Relaxed structures: Ni3Ge

In Ni3Ge, every Ni atom was replaced by Ru, Ir or Pt. Each began in the structure of Ni3Ge, and the atoms and the lattice relaxed within its symmetry.

Ni3Ge (Pm-3m), relaxed in r2SCAN (our DFT code):
{"group": "Pm-3m", "cell": {"a": 3.533}, "sites": [["Ge", "1a", 0, 0, 0], ["Ni", "3c", 0, 0.5, 0.5]]}

Ni3Ge (Pm-3m), relaxed in rVV10 (our DFT code):
{"group": "Pm-3m", "cell": {"a": 3.6}, "sites": [["Ge", "1a", 0, 0, 0], ["Ni", "3c", 0, 0.5, 0.5]]}

Ni3Ge (Pm-3m), relaxed in MS-B86bl (VASP):
{"group": "Pm-3m", "cell": {"a": 3.531}, "sites": [["Ge", "1a", 0, 0, 0], ["Ni", "3c", 0, 0.5, 0.5]]}

Ni3Ge (Pm-3m), relaxed in MS2 (VASP):
{"group": "Pm-3m", "cell": {"a": 3.515}, "sites": [["Ge", "1a", 0, 0, 0], ["Ni", "3c", 0, 0.5, 0.5]]}

Ni3Ge (Pm-3m), relaxed in HSE06 (our DFT code):
{"group": "Pm-3m", "cell": {"a": 3.529}, "sites": [["Ge", "1a", 0, 0, 0], ["Ni", "3c", 0, 0.5, 0.5]]}

Ni3Ge (Pm-3m), relaxed in HISS (our DFT code):
{"group": "Pm-3m", "cell": {"a": 3.509}, "sites": [["Ge", "1a", 0, 0, 0], ["Ni", "3c", 0, 0.5, 0.5]]}

Ru3Ge (Pm-3m), spin-polarized, unstable to distortion according to a learned potential, relaxed in r2SCAN (our DFT code):
{"group": "Pm-3m", "cell": {"a": 3.84}, "sites": [["Ge", "1a", 0, 0, 0], ["Ru", "3c", 0, 0.5, 0.5]]}

Ru3Ge (Pm-3m), spin-polarized, unstable to distortion according to a learned potential, relaxed in rVV10 (our DFT code) (doubtful):
{"group": "Pm-3m", "cell": {"a": 3.874}, "sites": [["Ge", "1a", 0, 0, 0], ["Ru", "3c", 0, 0.5, 0.5]]}

Ru3Ge (Pm-3m), spin-polarized, unstable to distortion according to a learned potential, relaxed in MS-B86bl (VASP) (doubtful):
{"group": "Pm-3m", "cell": {"a": 3.811}, "sites": [["Ge", "1a", 0, 0, 0], ["Ru", "3c", 0, 0.5, 0.5]]}

Ru3Ge (Pm-3m), spin-polarized, unstable to distortion according to a learned potential, relaxed in MS2 (VASP) (doubtful):
{"group": "Pm-3m", "cell": {"a": 3.803}, "sites": [["Ge", "1a", 0, 0, 0], ["Ru", "3c", 0, 0.5, 0.5]]}

Ru3Ge (Pm-3m), spin-polarized, unstable to distortion according to a learned potential, relaxed in HSE06 (our DFT code):
{"group": "Pm-3m", "cell": {"a": 3.835}, "sites": [["Ge", "1a", 0, 0, 0], ["Ru", "3c", 0, 0.5, 0.5]]}

Ru3Ge (Pm-3m), spin-polarized, unstable to distortion according to a learned potential, relaxed in HISS (our DFT code):
{"group": "Pm-3m", "cell": {"a": 3.839}, "sites": [["Ge", "1a", 0, 0, 0], ["Ru", "3c", 0, 0.5, 0.5]]}

Ir3Ge (Pm-3m), unstable to distortion according to a learned potential, relaxed in PBEsol (VASP):
{"group": "Pm-3m", "cell": {"a": 3.844}, "sites": [["Ge", "1a", 0, 0, 0], ["Ir", "3c", 0, 0.5, 0.5]]}

Ir3Ge (Pm-3m), unstable to distortion according to a learned potential, relaxed in rVV10 (our DFT code):
{"group": "Pm-3m", "cell": {"a": 3.923}, "sites": [["Ge", "1a", 0, 0, 0], ["Ir", "3c", 0, 0.5, 0.5]]}

Ir3Ge (Pm-3m), unstable to distortion according to a learned potential, relaxed in MS-B86bl (VASP):
{"group": "Pm-3m", "cell": {"a": 3.834}, "sites": [["Ge", "1a", 0, 0, 0], ["Ir", "3c", 0, 0.5, 0.5]]}

Ir3Ge (Pm-3m), unstable to distortion according to a learned potential, relaxed in MS2 (VASP):
{"group": "Pm-3m", "cell": {"a": 3.834}, "sites": [["Ge", "1a", 0, 0, 0], ["Ir", "3c", 0, 0.5, 0.5]]}

Ir3Ge (Pm-3m), unstable to distortion according to a learned potential, relaxed in HSE06 (our DFT code):
{"group": "Pm-3m", "cell": {"a": 3.838}, "sites": [["Ge", "1a", 0, 0, 0], ["Ir", "3c", 0, 0.5, 0.5]]}

Ir3Ge (Pm-3m), unstable to distortion according to a learned potential, relaxed in HISS (our DFT code):
{"group": "Pm-3m", "cell": {"a": 3.822}, "sites": [["Ge", "1a", 0, 0, 0], ["Ir", "3c", 0, 0.5, 0.5]]}

Pt3Ge (Pm-3m), unstable to distortion according to a learned potential, relaxed in r2SCAN (our DFT code):
{"group": "Pm-3m", "cell": {"a": 3.933}, "sites": [["Ge", "1a", 0, 0, 0], ["Pt", "3c", 0, 0.5, 0.5]]}

Pt3Ge (Pm-3m), unstable to distortion according to a learned potential, relaxed in PBEsol (VASP):
{"group": "Pm-3m", "cell": {"a": 3.915}, "sites": [["Ge", "1a", 0, 0, 0], ["Pt", "3c", 0, 0.5, 0.5]]}

Pt3Ge (Pm-3m), unstable to distortion according to a learned potential, relaxed in rVV10 (our DFT code):
{"group": "Pm-3m", "cell": {"a": 4.014}, "sites": [["Ge", "1a", 0, 0, 0], ["Pt", "3c", 0, 0.5, 0.5]]}

Pt3Ge (Pm-3m), unstable to distortion according to a learned potential, relaxed in MS-B86bl (VASP):
{"group": "Pm-3m", "cell": {"a": 3.908}, "sites": [["Ge", "1a", 0, 0, 0], ["Pt", "3c", 0, 0.5, 0.5]]}

Pt3Ge (Pm-3m), unstable to distortion according to a learned potential, relaxed in MS2 (VASP):
{"group": "Pm-3m", "cell": {"a": 3.904}, "sites": [["Ge", "1a", 0, 0, 0], ["Pt", "3c", 0, 0.5, 0.5]]}

Pt3Ge (Pm-3m), unstable to distortion according to a learned potential, relaxed in HSE06 (our DFT code):
{"group": "Pm-3m", "cell": {"a": 3.921}, "sites": [["Ge", "1a", 0, 0, 0], ["Pt", "3c", 0, 0.5, 0.5]]}

Pt3Ge (Pm-3m), unstable to distortion according to a learned potential, relaxed in HISS (our DFT code):
{"group": "Pm-3m", "cell": {"a": 3.906}, "sites": [["Ge", "1a", 0, 0, 0], ["Pt", "3c", 0, 0.5, 0.5]]}

Ir3Ge (Pm-3m), held on the lattice of Ni3Ge, relaxed in r2SCAN (our DFT code):
{"group": "Pm-3m", "cell": {"a": 3.533}, "sites": [["Ge", "1a", 0, 0, 0], ["Ir", "3c", 0, 0.5, 0.5]]}

Ir3Ge (Pm-3m), held on the lattice of Ni3Ge, relaxed in PBEsol (VASP):
{"group": "Pm-3m", "cell": {"a": 3.526}, "sites": [["Ge", "1a", 0, 0, 0], ["Ir", "3c", 0, 0.5, 0.5]]}

Ir3Ge (Pm-3m), held on the lattice of Ni3Ge, relaxed in rVV10 (our DFT code):
{"group": "Pm-3m", "cell": {"a": 3.6}, "sites": [["Ge", "1a", 0, 0, 0], ["Ir", "3c", 0, 0.5, 0.5]]}

Ir3Ge (Pm-3m), held on the lattice of Ni3Ge, relaxed in MS-B86bl (VASP):
{"group": "Pm-3m", "cell": {"a": 3.531}, "sites": [["Ge", "1a", 0, 0, 0], ["Ir", "3c", 0, 0.5, 0.5]]}

Ir3Ge (Pm-3m), held on the lattice of Ni3Ge, relaxed in MS2 (VASP):
{"group": "Pm-3m", "cell": {"a": 3.515}, "sites": [["Ge", "1a", 0, 0, 0], ["Ir", "3c", 0, 0.5, 0.5]]}

Ir3Ge (Pm-3m), held on the lattice of Ni3Ge, relaxed in HSE06 (our DFT code):
{"group": "Pm-3m", "cell": {"a": 3.529}, "sites": [["Ge", "1a", 0, 0, 0], ["Ir", "3c", 0, 0.5, 0.5]]}

Ir3Ge (Pm-3m), held on the lattice of Ni3Ge, relaxed in HISS (our DFT code):
{"group": "Pm-3m", "cell": {"a": 3.508}, "sites": [["Ge", "1a", 0, 0, 0], ["Ir", "3c", 0, 0.5, 0.5]]}
